Relaxed structures: Ti2Ta2GeSi

Superlattices of Ti2Ta2GeSi and Ti2Mo2GeSi were built with (100) interfaces. Each has n planes of Ta and then n of Mo, and n was varied. Each stands free: its atoms and lattice relaxed, so the two kinds of layer share one in-plane lattice. The two pure crystals are given unstrained, in the same structure.

Ti2Ta2GeSi (P4mm), relaxed in PBEsol (VASP):
{"group": "P4mm", "cell": {"a": 3.589, "c": 7.244}, "sites": [["Ge", "1a", 0, 0, 0.7315], ["Si", "1b", 0.5, 0.5, 0.2582], ["Ta", "1a", 0, 0, 0.3604], ["Ta", "1b", 0.5, 0.5, 0.6198], ["Ti", "2c", 0, 0.5, 0.9995]]}

Ti2TaMoGeSi (P4mm), 1 + 1 superlattice, relaxed in PBEsol (VASP):
{"group": "P4mm", "cell": {"a": 3.551, "c": 7.206}, "sites": [["Ge", "1a", 0, 0, 0.7286], ["Mo", "1a", 0, 0, 0.3584], ["Si", "1b", 0.5, 0.5, 0.2609], ["Ta", "1b", 0.5, 0.5, 0.6232], ["Ti", "2c", 0, 0.5, 0.9989]]}

Ti2TaMoGeSi (Pm), 2 + 2 superlattice, relaxed in PBEsol (VASP):
{"group": "Pm", "cell": {"a": 7.168, "b": 3.464, "c": 7.337, "beta": 90.66}, "sites": [["Ge", "1a", 0.2638, 0, 0.4983], ["Ge", "1a", 0.2811, 0, 0.0086], ["Mo", "1a", 0.6484, 0, 0.9849], ["Mo", "1b", 0.3739, 0.5, 0.2626], ["Si", "1b", 0.7291, 0.5, 0.2418], ["Si", "1b", 0.746, 0.5, 0.7519], ["Ta", "1a", 0.6372, 0, 0.5032], ["Ta", "1b", 0.382, 0.5, 0.7486], ["Ti", "1a", 0.0018, 0, 0.2471], ["Ti", "1a", 0.01, 0, 0.7538], ["Ti", "1b", 0.9902, 0.5, 0.4967], ["Ti", "1b", 0.9986, 0.5, 0.0025]]}

Ti2Mo2GeSi (P4mm), unstable to distortion according to a learned potential, relaxed in r2SCAN (VASP):
{"group": "P4mm", "cell": {"a": 3.563, "c": 7.134}, "sites": [["Ge", "1a", 0, 0, 0.724], ["Mo", "1a", 0, 0, 0.3512], ["Mo", "1b", 0.5, 0.5, 0.6268], ["Si", "1b", 0.5, 0.5, 0.2664], ["Ti", "2c", 0, 0.5, 0.0003]]}

Ti2Mo2GeSi (P4mm), unstable to distortion according to a learned potential, relaxed in PBEsol (VASP):
{"group": "P4mm", "cell": {"a": 3.534, "c": 7.101}, "sites": [["Ge", "1a", 0, 0, 0.7242], ["Mo", "1a", 0, 0, 0.3516], ["Mo", "1b", 0.5, 0.5, 0.6271], ["Si", "1b", 0.5, 0.5, 0.2662], ["Ti", "2c", 0, 0.5, 0]]}
